Relaxed structures: FeIr2Pt

In FeIr2Pt, one Fe atom in 8 was replaced by Mn, Co or Ru. All runs used one cell of 32 atoms, in which the atoms and the lattice relaxed.

FeIr2Pt (I-4m2), spin-polarized, relaxed in r2SCAN:
{"group": "I-4m2", "cell": {"a": 3.838, "c": 7.641}, "sites": [["Fe", "2a", 0, 0, 0], ["Ir", "2b", 0, 0, 0.5], ["Ir", "2d", 0, 0.5, 0.75], ["Pt", "2c", 0, 0.5, 0.25]]}

Mn substituting for Fe in FeIr2Pt (I-4m2), 1 in 8, spin-polarized, relaxed in r2SCAN:
{"group": "I-4m2", "cell": {"a": 7.677, "c": 15.303}, "sites": [["Fe", "2b", 0, 0, 0.5], ["Fe", "4f", 0, 0.5, 0.0001], ["Fe", "8h", 0.2498, 0.2502, 0.25], ["Ir", "2c", 0, 0.5, 0.25], ["Ir", "2d", 0, 0.5, 0.75], ["Ir", "4e", 0, 0, 0.2498], ["Ir", "8g", 0.2491, 0.2491, 0.5], ["Ir", "8i", 0, 0.2501, 0.3748], ["Ir", "8i", 0, 0.2515, 0.8741], ["Mn", "2a", 0, 0, 0], ["Pt", "8i", 0, 0.2496, 0.6252], ["Pt", "8i", 0, 0.2505, 0.1254]]}

Mn substituting for Fe in FeIr2Pt (I-4m2), 1 in 8, spin-polarized, relaxed in PBEsol:
{"group": "I-4m2", "cell": {"a": 7.603, "c": 15.179}, "sites": [["Fe", "2b", 0, 0, 0.5], ["Fe", "4f", 0, 0.5, 0.0001], ["Fe", "8h", 0.25, 0.25, 0.25], ["Ir", "2c", 0, 0.5, 0.25], ["Ir", "2d", 0, 0.5, 0.75], ["Ir", "4e", 0, 0, 0.2501], ["Ir", "8g", 0.2496, 0.2496, 0], ["Ir", "8i", 0, 0.2499, 0.3751], ["Ir", "8i", 0, 0.2507, 0.8745], ["Mn", "2a", 0, 0, 0], ["Pt", "8i", 0, 0.2499, 0.6249], ["Pt", "8i", 0, 0.2504, 0.1253]]}

Co substituting for Fe in FeIr2Pt (I-4m2), 1 in 8, spin-polarized, relaxed in r2SCAN:
{"group": "I-4m2", "cell": {"a": 7.677, "c": 15.251}, "sites": [["Co", "2a", 0, 0, 0], ["Fe", "2b", 0, 0, 0.5], ["Fe", "4f", 0, 0.5, 0.5001], ["Fe", "8h", 0.2498, 0.2502, 0.75], ["Ir", "2c", 0, 0.5, 0.25], ["Ir", "2d", 0, 0.5, 0.75], ["Ir", "4e", 0, 0, 0.2495], ["Ir", "8g", 0.2491, 0.2491, 0.5], ["Ir", "8i", 0, 0.2496, 0.8755], ["Ir", "8i", 0, 0.25, 0.3748], ["Pt", "8i", 0, 0.2497, 0.6252], ["Pt", "8i", 0, 0.2498, 0.1248]]}

Co substituting for Fe in FeIr2Pt (I-4m2), 1 in 8, spin-polarized, relaxed in PBEsol:
{"group": "I-4m2", "cell": {"a": 7.595, "c": 15.155}, "sites": [["Co", "2a", 0, 0, 0], ["Fe", "2b", 0, 0, 0.5], ["Fe", "4f", 0, 0.5, 0.5], ["Fe", "8h", 0.2499, 0.2501, 0.75], ["Ir", "2c", 0, 0.5, 0.25], ["Ir", "2d", 0, 0.5, 0.75], ["Ir", "4e", 0, 0, 0.2498], ["Ir", "8g", 0.2499, 0.2499, 0.5], ["Ir", "8i", 0, 0.2493, 0.8752], ["Ir", "8i", 0, 0.2497, 0.3751], ["Pt", "8i", 0, 0.25, 0.625], ["Pt", "8i", 0, 0.25, 0.125]]}

Ru substituting for Fe in FeIr2Pt (I-4m2), 1 in 8, spin-polarized, relaxed in r2SCAN:
{"group": "I-4m2", "cell": {"a": 7.677, "c": 15.306}, "sites": [["Fe", "2b", 0, 0, 0.5], ["Fe", "4f", 0, 0.5, 0.5002], ["Fe", "8h", 0.2493, 0.2507, 0.75], ["Ir", "2c", 0, 0.5, 0.25], ["Ir", "2d", 0, 0.5, 0.75], ["Ir", "4e", 0, 0, 0.2501], ["Ir", "8g", 0.2492, 0.2492, 0], ["Ir", "8i", 0, 0.248, 0.3754], ["Ir", "8i", 0, 0.2492, 0.8748], ["Pt", "8i", 0, 0.2495, 0.6246], ["Pt", "8i", 0, 0.2525, 0.126], ["Ru", "2a", 0, 0, 0]]}

Ru substituting for Fe in FeIr2Pt (I-4m2), 1 in 8, spin-polarized, relaxed in PBEsol:
{"group": "I-4m2", "cell": {"a": 7.606, "c": 15.199}, "sites": [["Fe", "2b", 0, 0, 0.5], ["Fe", "4f", 0, 0.5, 0.5], ["Fe", "8h", 0.2495, 0.2505, 0.75], ["Ir", "2c", 0, 0.5, 0.25], ["Ir", "2d", 0, 0.5, 0.75], ["Ir", "4e", 0, 0, 0.25], ["Ir", "8g", 0.2499, 0.2499, 0.5], ["Ir", "8i", 0, 0.2484, 0.3752], ["Ir", "8i", 0, 0.25, 0.8746], ["Pt", "8i", 0, 0.2497, 0.6247], ["Pt", "8i", 0, 0.2527, 0.126], ["Ru", "2a", 0, 0, 0]]}
